CdMg2ZnSeTe3 (Amm2)

This crystal was derived from HgZn3SeTe3 (Amm2; itself made from ZnTe by substitution) by replacing 66.7% of the Zn by Mg in an ordered pattern, then replacing Hg by Cd.

How was it computed?
The geometry is from r2SCAN (our DFT code, 500 eV cutoff) under symmetry constraints. Values from the hybrid HSE06 (our DFT code), PBEsol (our DFT code) and the machine-learned potential PET-MAD-S 1.6 follow a separate relaxation.

Computing times, on virtual CPUs of a shared AMD EPYC server
Method | k-points | One run
r2SCAN (our DFT code) | 8×5×5 | 2.6 min on 1 CPU
PBEsol (our DFT code) | 8×5×5 | 88 s on 1 CPU
LAK (VASP) | 8×5×5 | not given
HSE06 (our DFT code) | 8×5×5 | 78 s on 8 CPUs
PET-MAD-S 1.6 | n/a | under 1 s on 1 CPU
One run is the wall time to compute the 8-atom cell from scratch, at fixed geometry with those k-points, plus any analysis of its bands, orbitals and charges, which differs between methods.

Spin-orbit coupling is left out of the properties listed below, though the crystal holds Te.

What does the calculation predict?
Property | r2SCAN | HSE06 | PBEsol | PET-MAD-S 1.6
Band gap (eV) | 1.18 | 1.57 | 0.65 | n/a
Formation energy (eV/atom) | −0.844 | −0.854 | −0.641 | −0.869
Volume per atom (Å³) | 31.00 | 31.14 | 30.39 | 30.95
Bulk modulus (GPa) | n/a | 41 | 41 | 40
Harmonic-mean electron mass (m_e) | 0.182 | 0.177 | 0.135 | n/a
Harmonic-mean hole mass (m_e) | 0.37 | 0.36 | 0.29 | n/a
Shear modulus (GPa) | n/a | 16 | 15 | 16

In r2SCAN the gap is direct; the valence edge is mainly Te p.

What is known of its stability?
At 0 K, r2SCAN finds no imaginary vibration at the zone centre.

Where are the atoms?
The crystal is orthorhombic (Amm2). Its primitive cell in extended XYZ format, in Å:
8
Lattice="4.4318 0 0 0 4.4725 6.2562 0 -4.4725 6.2562" pbc="T T T"
Mg 0 2.085 6.18
Mg 0 -2.085 6.18
Zn 2.216 0 3.202
Se 0 0 4.587
Te 2.216 2.33 7.853
Te 0 0 11.061
Te 2.216 -2.33 7.853
Cd 2.216 0 9.389

Mg has 1 Se at 2.62 and 3 Te at 2.75 to 2.79 Å; Zn has 2 Se at 2.61 and 2 Te at 2.68 Å; Cd has 4 Te at 2.78 to 2.79 Å.